Relaxed structures: NaFeAs

One point defect at a time was put into NaFeAs: Na vacancy; Fe vacancy; H interstitial. The perfect cell has 24 atoms. Its lattice was held, and the atoms relaxed.

NaFeAs (P4/nmm), relaxed in LDA (our DFT code):
{"group": "P4/nmm", "origin": 2, "cell": {"a": 3.821, "c": 6.707}, "sites": [["As", "2c", 0.25, 0.25, 0.1877], ["Fe", "2a", 0.25, 0.75, 0], ["Na", "2c", 0.25, 0.25, 0.6515]]}

NaFeAs (P4/nmm), relaxed in r2SCAN+rVV10 (our DFT code):
{"group": "P4/nmm", "origin": 2, "cell": {"a": 3.868, "c": 6.793}, "sites": [["As", "2c", 0.25, 0.25, 0.1872], ["Fe", "2a", 0.25, 0.75, 0], ["Na", "2c", 0.25, 0.25, 0.6512]]}

A neutral Na vacancy in NaFeAs (P4/nmm), 24-atom cell, relaxed in PBEsol (VASP):
{"group": "I4mm", "cell": {"a": 7.738, "c": 13.716}, "sites": [["As", "2a", 0, 0, 0.1553], ["As", "2a", 0, 0, 0.6619], ["As", "4b", 0, 0.5, 0.1583], ["As", "8c", 0.2465, 0.2465, 0.3434], ["Fe", "8d", 0, 0.2483, 0.2493], ["Fe", "8d", 0, 0.2504, 0.7523], ["Na", "2a", 0, 0, 0.9245], ["Na", "4b", 0, 0.5, 0.4239], ["Na", "8c", 0.242, 0.242, 0.5726]]}

A neutral Na vacancy in NaFeAs (P4/nmm), 24-atom cell, relaxed in LDA (our DFT code):
{"group": "I4mm", "cell": {"a": 7.642, "c": 13.413}, "sites": [["As", "2a", 0, 0, 0.1539], ["As", "2a", 0, 0, 0.6604], ["As", "4b", 0, 0.5, 0.1569], ["As", "8c", 0.2466, 0.2466, 0.3448], ["Fe", "8d", 0, 0.2483, 0.2493], ["Fe", "8d", 0, 0.2503, 0.7522], ["Na", "2a", 0, 0, 0.925], ["Na", "4b", 0, 0.5, 0.4245], ["Na", "8c", 0.2421, 0.2421, 0.5722]]}

A neutral Na vacancy in NaFeAs (P4/nmm), 24-atom cell, relaxed in r2SCAN+rVV10 (our DFT code):
{"group": "I4mm", "cell": {"a": 7.737, "c": 13.586}, "sites": [["As", "2a", 0, 0, 0.1542], ["As", "2a", 0, 0, 0.6606], ["As", "4b", 0, 0.5, 0.1572], ["As", "8c", 0.247, 0.247, 0.3444], ["Fe", "8d", 0, 0.2481, 0.2496], ["Fe", "8d", 0, 0.2501, 0.7521], ["Na", "2a", 0, 0, 0.9255], ["Na", "4b", 0, 0.5, 0.4247], ["Na", "8c", 0.2416, 0.2416, 0.5719]]}

A neutral Fe vacancy in NaFeAs (P4/nmm), 24-atom cell, spin-polarized, relaxed in LDA (our DFT code) (doubtful):
{"group": "I-4m2", "cell": {"a": 7.642, "c": 13.413}, "sites": [["As", "8i", 0, 0.247, 0.415], ["As", "8i", 0, 0.2476, 0.9033], ["Fe", "2a", 0, 0, 0], ["Fe", "4f", 0, 0.5, 0.501], ["Fe", "8g", 0.2457, 0.2457, 0], ["Na", "8i", 0, 0.2446, 0.6704], ["Na", "8i", 0, 0.2538, 0.1751]]}

A neutral Fe vacancy in NaFeAs (P4/nmm), 24-atom cell, spin-polarized, relaxed in r2SCAN+rVV10 (our DFT code) (doubtful):
{"group": "I-4m2", "cell": {"a": 7.737, "c": 13.586}, "sites": [["As", "8i", 0, 0.2488, 0.4013], ["As", "8i", 0, 0.2506, 0.8836], ["Fe", "2a", 0, 0, 0], ["Fe", "4f", 0, 0.5, 0.0012], ["Fe", "8g", 0.2369, 0.2369, 0], ["Na", "8i", 0, 0.2416, 0.6714], ["Na", "8i", 0, 0.2533, 0.1834]]}

A neutral H interstitial in NaFeAs (P4/nmm), 24-atom cell, relaxed in PBEsol (VASP):
25
Lattice="0 7.7384 0 -7.7384 0 0 3.8692 3.8692 6.8579" pbc="T T T"
Fe -0.109 3.792 0.026
Fe -2.033 5.734 0.019
Fe -5.881 5.758 0.026
Fe -0.085 7.682 0.019
Fe -2.066 1.858 0.051
Fe -3.948 7.715 0.051
H -3.518 1.429 0.657
As -5.889 3.799 1.262
As -2.046 3.81 1.293
As -1.975 7.624 1.322
As -5.899 7.695 1.293
Na -0.091 1.882 2.403
Na -3.972 5.74 2.403
Na -0.063 5.712 2.393
Na -4.017 1.928 2.583
Na -2.025 3.805 4.502
Na 1.834 3.815 4.518
Na -2.042 7.691 4.49
Na 1.844 7.674 4.502
As -0.11 5.759 5.503
As -3.973 5.738 5.61
As -3.96 9.609 5.631
As -0.089 9.622 5.61
Fe -2.025 5.744 6.842
Fe -0.095 7.674 6.842

A neutral H interstitial in NaFeAs (P4/nmm), 24-atom cell, relaxed in LDA (our DFT code):
25
Lattice="0 7.6422 0 -7.6422 0 0 3.8211 3.8211 6.7065" pbc="T T T"
Fe -2.038 1.836 0.049
Fe -0.107 3.744 0.026
Fe -5.807 5.686 0.026
Fe -2.009 5.663 0.018
Fe -3.899 7.617 0.049
Fe -0.084 7.587 0.018
H -3.478 1.414 0.645
As -5.815 3.752 1.254
As -2.02 3.763 1.283
As -1.952 7.531 1.31
As -5.826 7.599 1.283
Na -0.064 5.642 2.343
Na -0.09 1.858 2.357
Na -3.922 5.669 2.357
Na -3.968 1.905 2.533
Na -2 3.757 4.395
Na 1.812 3.767 4.409
Na -2.017 7.596 4.385
Na 1.822 7.579 4.395
As -0.108 5.687 5.363
As -3.923 5.667 5.467
As -3.91 9.489 5.491
As -0.088 9.502 5.467
Fe -1.999 5.673 6.691
Fe -0.094 7.577 6.691

A neutral H interstitial in NaFeAs (P4/nmm), 24-atom cell, relaxed in r2SCAN+rVV10 (our DFT code):
25
Lattice="0 7.7366 0 -7.7366 0 0 3.8683 3.8683 6.7929" pbc="T T T"
Fe -0.111 3.793 0.022
Fe -2.032 5.733 0.016
Fe -5.882 5.759 0.022
Fe -0.085 7.68 0.016
Fe -2.073 1.855 0.055
Fe -3.944 7.721 0.055
H -3.473 1.384 0.688
As -5.891 3.803 1.264
As -2.047 3.809 1.295
As -1.962 7.61 1.328
As -5.898 7.694 1.295
Na -0.093 1.882 2.388
Na -3.971 5.74 2.388
Na -0.06 5.708 2.377
Na -4.022 1.933 2.551
Na -2.023 3.81 4.45
Na -2.043 7.69 4.438
Na 1.838 7.671 4.45
Na 1.829 3.818 4.464
As -0.117 5.764 5.44
As -3.978 5.738 5.538
As -0.091 9.626 5.538
As -3.96 9.608 5.556
Fe -2.034 5.747 6.776
Fe -0.1 7.681 6.776
